Relaxed structures: LiB

In LiB, every Li atom was replaced by Na, Mg, Ag or Pt. Each began in the structure of LiB, and the atoms and the lattice relaxed within its symmetry.

LiB (P63/mmc), unstable to distortion according to a learned potential, relaxed in r2SCAN (VASP):
{"group": "P6_3/mmc", "cell": {"a": 4.017, "c": 3.097}, "sites": [["B", "2b", 0, 0, 0.25], ["Li", "2c", "1/3", "2/3", 0.25]]}

LiB (P63/mmc), unstable to distortion according to a learned potential, relaxed in optB88-vdW (VASP):
{"group": "P6_3/mmc", "cell": {"a": 4.017, "c": 3.1}, "sites": [["B", "2b", 0, 0, 0.25], ["Li", "2c", "1/3", "2/3", 0.25]]}

LiB (P63/mmc), unstable to distortion according to a learned potential, relaxed in r2SCAN+rVV10 (VASP):
{"group": "P6_3/mmc", "cell": {"a": 4.013, "c": 3.101}, "sites": [["B", "2b", 0, 0, 0.25], ["Li", "2c", "1/3", "2/3", 0.25]]}

NaB (P63/mmc), relaxed in r2SCAN (VASP):
{"group": "P6_3/mmc", "cell": {"a": 4.669, "c": 3.173}, "sites": [["B", "2b", 0, 0, 0.25], ["Na", "2c", "1/3", "2/3", 0.25]]}

NaB (P63/mmc), relaxed in PBEsol (Quantum ESPRESSO):
{"group": "P6_3/mmc", "cell": {"a": 4.66, "c": 3.184}, "sites": [["B", "2b", 0, 0, 0.25], ["Na", "2c", "1/3", "2/3", 0.25]]}

NaB (P63/mmc), relaxed in optB88-vdW (VASP):
{"group": "P6_3/mmc", "cell": {"a": 4.662, "c": 3.174}, "sites": [["B", "2b", 0, 0, 0.25], ["Na", "2c", "1/3", "2/3", 0.25]]}

NaB (P63/mmc), relaxed in r2SCAN+rVV10 (VASP):
{"group": "P6_3/mmc", "cell": {"a": 4.655, "c": 3.169}, "sites": [["B", "2b", 0, 0, 0.25], ["Na", "2c", "1/3", "2/3", 0.25]]}

MgB (P63/mmc), unstable to distortion according to a learned potential, relaxed in r2SCAN (VASP):
{"group": "P6_3/mmc", "cell": {"a": 4.345, "c": 3.222}, "sites": [["B", "2b", 0, 0, 0.25], ["Mg", "2c", "1/3", "2/3", 0.25]]}

MgB (P63/mmc), unstable to distortion according to a learned potential, relaxed in PBEsol (Quantum ESPRESSO):
{"group": "P6_3/mmc", "cell": {"a": 4.331, "c": 3.232}, "sites": [["B", "2b", 0, 0, 0.25], ["Mg", "2c", "1/3", "2/3", 0.25]]}

MgB (P63/mmc), unstable to distortion according to a learned potential, relaxed in optB88-vdW (VASP):
{"group": "P6_3/mmc", "cell": {"a": 4.375, "c": 3.218}, "sites": [["B", "2b", 0, 0, 0.25], ["Mg", "2c", "1/3", "2/3", 0.25]]}

MgB (P63/mmc), unstable to distortion according to a learned potential, relaxed in r2SCAN+rVV10 (VASP):
{"group": "P6_3/mmc", "cell": {"a": 4.335, "c": 3.221}, "sites": [["B", "2b", 0, 0, 0.25], ["Mg", "2c", "1/3", "2/3", 0.25]]}

AgB (P63/mmc), unstable to distortion according to a learned potential, relaxed in r2SCAN (VASP):
{"group": "P6_3/mmc", "cell": {"a": 4.341, "c": 3.163}, "sites": [["Ag", "2c", "1/3", "2/3", 0.25], ["B", "2b", 0, 0, 0.25]]}

AgB (P63/mmc), unstable to distortion according to a learned potential, relaxed in PBEsol (Quantum ESPRESSO):
{"group": "P6_3/mmc", "cell": {"a": 4.227, "c": 3.193}, "sites": [["Ag", "2c", "1/3", "2/3", 0.25], ["B", "2b", 0, 0, 0.25]]}

AgB (P63/mmc), unstable to distortion according to a learned potential, relaxed in optB88-vdW (VASP):
{"group": "P6_3/mmc", "cell": {"a": 4.38, "c": 3.156}, "sites": [["Ag", "2c", "1/3", "2/3", 0.25], ["B", "2b", 0, 0, 0.25]]}

AgB (P63/mmc), unstable to distortion according to a learned potential, relaxed in r2SCAN+rVV10 (VASP):
{"group": "P6_3/mmc", "cell": {"a": 4.314, "c": 3.162}, "sites": [["Ag", "2c", "1/3", "2/3", 0.25], ["B", "2b", 0, 0, 0.25]]}

PtB (P63/mmc), unstable to distortion according to a learned potential, relaxed in r2SCAN (VASP) (doubtful):
{"group": "P6_3/mmc", "cell": {"a": 3.907, "c": 3.409}, "sites": [["B", "2b", 0, 0, 0.25], ["Pt", "2c", "1/3", "2/3", 0.25]]}

PtB (P63/mmc), unstable to distortion according to a learned potential, relaxed in PBEsol (Quantum ESPRESSO):
{"group": "P6_3/mmc", "cell": {"a": 3.864, "c": 3.414}, "sites": [["B", "2b", 0, 0, 0.25], ["Pt", "2c", "1/3", "2/3", 0.25]]}

PtB (P63/mmc), unstable to distortion according to a learned potential, relaxed in optB88-vdW (VASP):
{"group": "P6_3/mmc", "cell": {"a": 3.957, "c": 3.393}, "sites": [["B", "2b", 0, 0, 0.25], ["Pt", "2c", "1/3", "2/3", 0.25]]}

PtB (P63/mmc), unstable to distortion according to a learned potential, relaxed in r2SCAN+rVV10 (VASP):
{"group": "P6_3/mmc", "cell": {"a": 3.9, "c": 3.404}, "sites": [["B", "2b", 0, 0, 0.25], ["Pt", "2c", "1/3", "2/3", 0.25]]}

PtB (P63/mmc), held on the lattice of LiB, relaxed in r2SCAN (VASP):
{"group": "P6_3/mmc", "cell": {"a": 4.017, "c": 3.097}, "sites": [["B", "2b", 0, 0, 0.25], ["Pt", "2c", "1/3", "2/3", 0.25]]}

PtB (P63/mmc), held on the lattice of LiB, relaxed in PBEsol (Quantum ESPRESSO):
{"group": "P6_3/mmc", "cell": {"a": 3.986, "c": 3.107}, "sites": [["B", "2b", 0, 0, 0.25], ["Pt", "2c", "1/3", "2/3", 0.25]]}

PtB (P63/mmc), held on the lattice of LiB, relaxed in optB88-vdW (VASP):
{"group": "P6_3/mmc", "cell": {"a": 4.017, "c": 3.1}, "sites": [["B", "2b", 0, 0, 0.25], ["Pt", "2c", "1/3", "2/3", 0.25]]}

PtB (P63/mmc), held on the lattice of LiB, relaxed in r2SCAN+rVV10 (VASP):
{"group": "P6_3/mmc", "cell": {"a": 4.013, "c": 3.101}, "sites": [["B", "2b", 0, 0, 0.25], ["Pt", "2c", "1/3", "2/3", 0.25]]}
